Trigonal Ti3Mo3AgAl from first principles

This crystal was modelled from Ti3Mo3PtAl (R3; itself made from Mo3Pt by substitution) by replacing Pt by Ag.

Method
We optimised the atoms and lattice with plane-wave r2SCAN, keeping the symmetry. For comparison we relaxed it with the hybrid HSE06, PBEsol and the machine-learned potential PET-MAD-S 1.6.

Computing times, on virtual CPUs of a shared Intel Xeon server
Method | k-points | One run
r2SCAN | 7×7×7 | 1.7 min on 1 CPU
PBEsol | 7×7×7 | 68 s on 1 CPU
r2SCAN+D3(BJ) | 7×7×7 | 95 s on 1 CPU
HSE06 | 6×6×6 | 2.2 min on 4 CPUs
PET-MAD-S 1.6 | n/a | under 1 s on 1 CPU
One run is the wall time to compute the 8-atom cell from scratch, at fixed geometry with those k-points, plus any analysis of its bands, orbitals and charges, which differs between methods.

HSE06 tends to make a metal's bands too wide and its moments too large, so a GGA is often nearer to measurement. The density of states is a broadened average over interpolated bands, and can be 20% or more from the value at the Fermi level itself.

Structure
The crystal is trigonal (R3). Its primitive cell in extended XYZ format, in Å:
8
Lattice="3.5554 2.0527 2.9061 -3.5554 2.0527 2.9061 0 -4.1054 2.9061" pbc="T T T"
Al 0 0 4.339
Ti -0.939 -2.485 5.076
Ti 2.622 0.429 5.076
Ti -1.682 2.056 5.076
Mo 0.819 -1.514 6.524
Mo 0.901 1.466 6.524
Mo -1.72 0.047 6.524
Ag 0 0 0.094

Properties
Property | r2SCAN | HSE06 | PBEsol | PET-MAD-S 1.6
Formation energy (eV/atom) | −0.069 | −0.020 | −0.084 | −0.066
Volume per atom (Å³) | 15.91 | 15.77 | 15.55 | 15.74
Bulk modulus (GPa) | n/a | n/a | 176 | 156
Density of states at E_F (states/eV per atom) | 1.10 | 0.83 | 1.20 | n/a
Shear modulus (GPa) | n/a | n/a | 61 | 71
Debye temperature from elasticity (K) | n/a | n/a | 380 | 409
Highest phonon at Γ (cm⁻¹) | n/a | n/a | 326 | 330

It has no band gap in r2SCAN, and the states at the Fermi level are mainly Mo d and Ti d. It has none in HSE06 either.

Stability
At 0 K, PBEsol finds no imaginary vibration in a supercell of 64 atoms.